Relaxed structures: Sc4GaN5

In Sc4GaN5, every Sc atom was replaced by Al or Y. Each began in the structure of Sc4GaN5, and the atoms and the lattice relaxed within its symmetry.

Sc4GaN5 (Immm), relaxed in OFR2 (VASP):
{"group": "Immm", "cell": {"a": 3.141, "b": 4.475, "c": 15.596}, "sites": [["Ga", "2a", 0, 0, 0], ["N", "2d", 0, 0.5, 0], ["N", "4j", 0, 0.5, 0.2001], ["N", "4j", 0, 0.5, 0.4038], ["Sc", "4i", 0, 0, 0.1984], ["Sc", "4i", 0, 0, 0.4022]]}

Al4GaN5 (Immm), relaxed in OFR2 (VASP):
{"group": "Immm", "cell": {"a": 2.888, "b": 4.082, "c": 14.448}, "sites": [["Al", "4i", 0, 0, 0.2013], ["Al", "4i", 0, 0, 0.3988], ["Ga", "2a", 0, 0, 0], ["N", "2d", 0, 0.5, 0], ["N", "4j", 0, 0.5, 0.1999], ["N", "4j", 0, 0.5, 0.3959]]}

Y4GaN5 (Immm), unstable to distortion according to a learned potential, relaxed in PBEsol (our DFT code):
{"group": "Immm", "cell": {"a": 3.358, "b": 4.823, "c": 16.637}, "sites": [["Ga", "2a", 0, 0, 0], ["N", "2d", 0, 0.5, 0], ["N", "4j", 0, 0.5, 0.201], ["N", "4j", 0, 0.5, 0.4081], ["Y", "4i", 0, 0, 0.1967], ["Y", "4i", 0, 0, 0.4041]]}

Y4GaN5 (Immm), unstable to distortion according to a learned potential, relaxed in OFR2 (VASP):
{"group": "Immm", "cell": {"a": 3.365, "b": 4.832, "c": 16.664}, "sites": [["Ga", "2a", 0, 0, 0], ["N", "2d", 0, 0.5, 0], ["N", "4j", 0, 0.5, 0.201], ["N", "4j", 0, 0.5, 0.4081], ["Y", "4i", 0, 0, 0.1968], ["Y", "4i", 0, 0, 0.4042]]}

Y4GaN5 (Immm), held on the lattice of Sc4GaN5, relaxed in HSE06 (our DFT code):
{"group": "Immm", "cell": {"a": 3.138, "b": 4.473, "c": 15.6}, "sites": [["Ga", "2a", 0, 0, 0], ["N", "2d", 0, 0.5, 0], ["N", "4j", 0, 0.5, 0.2024], ["N", "4j", 0, 0.5, 0.4113], ["Y", "4i", 0, 0, 0.1946], ["Y", "4i", 0, 0, 0.4033]]}

Y4GaN5 (Immm), held on the lattice of Sc4GaN5, relaxed in PBEsol (our DFT code):
{"group": "Immm", "cell": {"a": 3.129, "b": 4.458, "c": 15.538}, "sites": [["Ga", "2a", 0, 0, 0], ["N", "2d", 0, 0.5, 0], ["N", "4j", 0, 0.5, 0.2023], ["N", "4j", 0, 0.5, 0.4111], ["Y", "4i", 0, 0, 0.1945], ["Y", "4i", 0, 0, 0.403]]}

Y4GaN5 (Immm), held on the lattice of Sc4GaN5, relaxed in r2SCAN (our DFT code):
{"group": "Immm", "cell": {"a": 3.145, "b": 4.485, "c": 15.63}, "sites": [["Ga", "2a", 0, 0, 0], ["N", "2d", 0, 0.5, 0], ["N", "4j", 0, 0.5, 0.2025], ["N", "4j", 0, 0.5, 0.4116], ["Y", "4i", 0, 0, 0.1945], ["Y", "4i", 0, 0, 0.4032]]}

Y4GaN5 (Immm), held on the lattice of Sc4GaN5, relaxed in OFR2 (VASP):
{"group": "Immm", "cell": {"a": 3.141, "b": 4.475, "c": 15.596}, "sites": [["Ga", "2a", 0, 0, 0], ["N", "2d", 0, 0.5, 0], ["N", "4j", 0, 0.5, 0.2021], ["N", "4j", 0, 0.5, 0.4109], ["Y", "4i", 0, 0, 0.1947], ["Y", "4i", 0, 0, 0.4032]]}
